Relaxed structures: In2Ga4P3As3

In In2Ga4P3As3, one In atom in 6 (next to 1 As and 3 P) was replaced by Al, Si or Zn. All runs used one cell of 36 atoms, in which the atoms and the lattice relaxed.

In2Ga4P3As3 (P1), relaxed in r2SCAN:
36
Lattice="6.0599 1.1791 6.5816 -6.0601 1.1787 6.5819 -0.0005 -9.2935 6.5575" pbc="T T T"
As -0.117 0.048 2.562
Ga 0.004 -4.649 3.326
P 0.018 -4.748 5.699
P -2.144 -1.087 5.719
P 2.138 -1.105 5.851
Ga -1.977 -5.799 6.515
In -0.029 -2.313 6.532
As 1.999 -5.902 8.977
As -1.895 -5.731 8.99
As -4.061 -2.411 8.985
As 4.165 -2.24 8.998
As 1.999 1.08 8.993
As -1.894 1.251 9.006
As -0.117 -2.264 9.135
In -4.003 -6.961 9.889
Ga 0.003 -6.961 9.9
Ga 3.986 -6.956 9.903
Ga -2.074 -3.465 9.911
In 2.057 -3.47 9.897
In -4.003 0.021 9.905
Ga 0.004 0.02 9.916
Ga 3.986 0.026 9.919
P 0.017 -7.06 12.273
P 3.916 -6.89 12.284
P -2.144 -3.399 12.293
P 0.018 -0.078 12.289
P -3.922 -6.908 12.417
P 2.138 -3.417 12.425
Ga -1.977 -8.111 13.089
Ga 2.017 -8.12 13.086
Ga -4.043 -4.629 13.094
In -0.029 -4.625 13.105
Ga -1.977 -1.129 13.105
Ga 2.017 -1.138 13.102
As -0.118 -4.576 15.709
In -0.029 -6.937 19.679

Al substituting for In (next to 1 As and 3 P) in In2Ga4P3As3 (P1), 1 in 6, relaxed in r2SCAN:
36
Lattice="6.0327 1.171 6.5566 -6.0331 1.1702 6.5572 -0.0009 -9.2611 6.5386" pbc="T T T"
As -0.118 0.065 2.579
P 0.016 -4.752 5.659
P -2.14 -1.089 5.705
P 2.133 -1.105 5.836
In -0.027 -2.319 6.492
As 1.989 -5.881 8.943
As -1.886 -5.711 8.954
As -4.028 -2.414 8.976
As 4.138 -2.242 8.987
As 1.994 1.073 8.954
As -1.889 1.239 8.967
As -0.115 -2.26 9.092
In -4.008 -6.924 9.825
Ga 3.987 -6.924 9.835
Ga -6.027 -3.487 9.847
Ga 0.003 -6.912 9.896
Ga -2.042 -3.467 9.903
In 2.032 -3.469 9.894
In -3.986 0.016 9.875
Ga 0.006 0.016 9.882
Ga 3.968 0.022 9.89
P 3.91 -6.868 12.218
P 0.015 -6.915 12.276
P -2.03 -3.455 12.293
P 0.017 -0.083 12.257
P -3.915 -6.888 12.353
P 2.018 -3.474 12.429
Ga -1.964 -8.064 13.039
Ga 2.003 -8.071 13.035
Ga -4.005 -4.624 13.045
Ga 4.039 -4.616 13.046
In 6.003 -8.085 13.071
Al -0.029 -4.612 13.056
Ga -1.958 -1.155 13.074
Ga 1.995 -1.166 13.072
As -0.121 -4.566 15.507

Al substituting for In (next to 1 As and 3 P) in In2Ga4P3As3 (P1), 1 in 6, relaxed in PBEsol:
36
Lattice="6.0174 1.1679 6.5381 -6.018 1.1673 6.5388 -0.0008 -9.2369 6.5201" pbc="T T T"
As -0.116 0.064 2.57
P 0.016 -4.737 5.646
P -2.132 -1.087 5.691
P 2.125 -1.103 5.821
In -0.027 -2.314 6.472
As 1.984 -5.865 8.917
As -1.882 -5.696 8.928
As -4.018 -2.405 8.949
As 1.988 1.072 8.927
As -1.885 1.236 8.941
As 4.126 -2.236 8.961
As -0.113 -2.255 9.066
In -3.998 -6.905 9.798
Ga 3.977 -6.906 9.81
Ga -6.012 -3.476 9.822
In -3.975 0.016 9.849
Ga 0.003 -6.893 9.871
Ga -2.038 -3.458 9.878
In 2.027 -3.46 9.868
Ga 0.006 0.018 9.856
Ga 3.957 0.021 9.864
P 0.015 -6.9 12.243
P 3.902 -6.852 12.185
P 0.016 -0.081 12.224
P -3.908 -6.871 12.317
P -2.027 -3.445 12.259
P 2.016 -3.464 12.395
In 5.989 -8.065 13.032
Ga -1.96 -8.045 12.999
Ga 1.998 -8.049 12.995
Ga -3.996 -4.61 13.006
Al -0.028 -4.601 13.013
Ga 4.031 -4.605 13.007
Ga -1.954 -1.153 13.035
Ga 1.991 -1.161 13.032
As -0.12 -4.554 15.463

Si substituting for In (next to 1 As and 3 P) in In2Ga4P3As3 (P1), 1 in 6, relaxed in r2SCAN:
36
Lattice="6.0619 1.1497 6.5418 -6.0636 1.1835 6.5374 0.0284 -9.2668 6.528" pbc="T T T"
As -0.113 0.078 2.608
In 2.06 -1.157 3.321
Ga -2.071 -1.142 3.341
P 0.034 -4.774 5.629
P -2.147 -1.096 5.704
P 2.152 -1.122 5.832
In -0.023 -2.332 6.454
As 2.023 -5.891 8.916
As -1.87 -5.711 8.924
As 2.012 1.051 8.931
As -1.892 1.227 8.943
As -4.016 -2.413 8.975
As 4.162 -2.261 8.986
As -0.098 -2.263 9.063
Ga 4.018 -6.955 9.788
In -3.993 -6.928 9.78
Ga -6.04 -3.46 9.8
Ga 0.027 -6.886 9.883
Ga -2.012 -3.478 9.887
In 2.037 -3.485 9.877
Ga 0.013 0.012 9.868
P 3.968 -6.889 12.175
P 0.023 -0.087 12.245
P -3.922 -6.888 12.312
P 0.044 -6.853 12.28
P -1.981 -3.49 12.292
P 1.99 -3.534 12.426
Ga -1.965 -8.052 13.01
Ga 2.05 -8.078 13.001
Ga -4.012 -4.626 12.999
Si -0.024 -4.609 13.004
Ga 4.075 -4.641 12.999
In 6.052 -8.101 13.062
Ga -1.96 -1.154 13.052
Ga 1.996 -1.185 13.055
As -0.094 -4.581 15.401

Si substituting for In (next to 1 As and 3 P) in In2Ga4P3As3 (P1), 1 in 6, relaxed in PBEsol:
36
Lattice="6.0456 1.154 6.5297 -6.0445 1.1707 6.5257 0.015 -9.241 6.5175" pbc="T T T"
As -0.113 0.077 2.604
In 2.053 -1.152 3.317
Ga -2.067 -1.142 3.337
P 0.026 -4.759 5.622
P -2.142 -1.098 5.694
P 2.142 -1.117 5.823
In -0.024 -2.326 6.44
As 2.007 -5.871 8.899
As -1.876 -5.699 8.905
As 2.004 1.05 8.912
As -1.888 1.217 8.923
As -4.008 -2.411 8.958
As -0.103 -2.258 9.043
As 4.141 -2.252 8.97
In -3.991 -6.915 9.764
Ga 3.997 -6.932 9.773
Ga -6.027 -3.459 9.786
Ga 0.016 -6.865 9.87
Ga -2.011 -3.472 9.873
In 2.024 -3.473 9.863
Ga 0.012 0.012 9.854
P 3.948 -6.868 12.154
P 0.022 -0.085 12.225
P -3.924 -6.878 12.288
P 0.028 -6.835 12.259
P -1.978 -3.487 12.271
P 1.976 -3.52 12.403
In 6.026 -8.07 13.042
Ga -1.969 -8.038 12.983
Ga 2.035 -8.048 12.977
Ga -4.006 -4.621 12.975
Si -0.025 -4.599 12.983
Ga 4.057 -4.626 12.973
Ga -1.951 -1.156 13.03
Ga 1.991 -1.178 13.03
As -0.101 -4.571 15.378

Zn substituting for In (next to 1 As and 3 P) in In2Ga4P3As3 (P1), 1 in 6, relaxed in r2SCAN:
36
Lattice="6.0332 1.1756 6.5616 -6.0289 1.1683 6.5589 -0.0042 -9.2284 6.5342" pbc="T T T"
As -0.116 0.06 2.56
Ga -2.062 -1.147 3.341
P 0.015 -4.731 5.672
P -2.136 -1.082 5.708
P 2.134 -1.095 5.84
In -0.025 -2.307 6.496
As 1.988 -5.859 8.944
As -1.889 -5.693 8.958
As -4.035 -2.407 8.962
As 4.141 -2.233 8.973
As 1.996 1.085 8.957
As -1.882 1.251 8.968
As -0.115 -2.256 9.099
In -4.032 -6.874 9.834
Ga 0.003 -6.89 9.924
Ga 4.001 -6.871 9.855
Ga -6.025 -3.495 9.865
In 2.039 -3.45 9.925
Ga -2.053 -3.449 9.935
In -3.978 0.02 9.882
Ga 0.008 0.021 9.887
P 3.901 -6.831 12.233
P 0.015 -6.887 12.278
P -2.03 -3.441 12.298
P 0.021 -0.082 12.257
P -3.906 -6.856 12.361
P 2.022 -3.458 12.438
Ga -1.941 -8.025 13.024
Ga 1.98 -8.028 13.022
Ga -3.989 -4.581 13.04
Zn -0.029 -4.589 13.023
Ga 4.027 -4.567 13.045
Ga -1.958 -1.167 13.057
Ga 2.005 -1.174 13.054
As -0.127 -4.537 15.478
In -0.027 -6.881 19.611

Zn substituting for In (next to 1 As and 3 P) in In2Ga4P3As3 (P1), 1 in 6, relaxed in PBEsol:
36
Lattice="6.0142 1.1704 6.5416 -6.0116 1.1655 6.54 -0.0029 -9.1991 6.5152" pbc="T T T"
As -0.114 0.06 2.552
Ga -2.058 -1.144 3.334
P 0.015 -4.715 5.657
P -2.128 -1.079 5.695
P 2.125 -1.093 5.824
In -0.024 -2.3 6.476
As 1.983 -5.84 8.917
As -1.885 -5.675 8.93
As -4.023 -2.399 8.934
As 4.13 -2.228 8.944
As 1.989 1.084 8.928
As -1.879 1.248 8.94
As -0.113 -2.251 9.071
In -4.022 -6.85 9.808
Ga 3.992 -6.848 9.829
Ga -6.007 -3.485 9.839
Ga 0.003 -6.866 9.901
Ga -2.049 -3.439 9.909
In 2.036 -3.44 9.898
In -3.966 0.02 9.855
Ga 0.008 0.022 9.859
P 0.015 -6.856 12.248
P 3.892 -6.812 12.199
P 0.02 -0.08 12.223
P -3.897 -6.835 12.325
P -2.016 -3.435 12.267
P 2.007 -3.453 12.404
Ga -1.935 -8.001 12.984
Ga 1.973 -8.002 12.981
Ga -3.977 -4.564 13
Zn -0.03 -4.575 12.976
Ga 4.014 -4.554 13.004
Ga -1.954 -1.166 13.015
Ga 1.998 -1.171 13.013
As -0.125 -4.524 15.418
In -0.027 -6.86 19.553
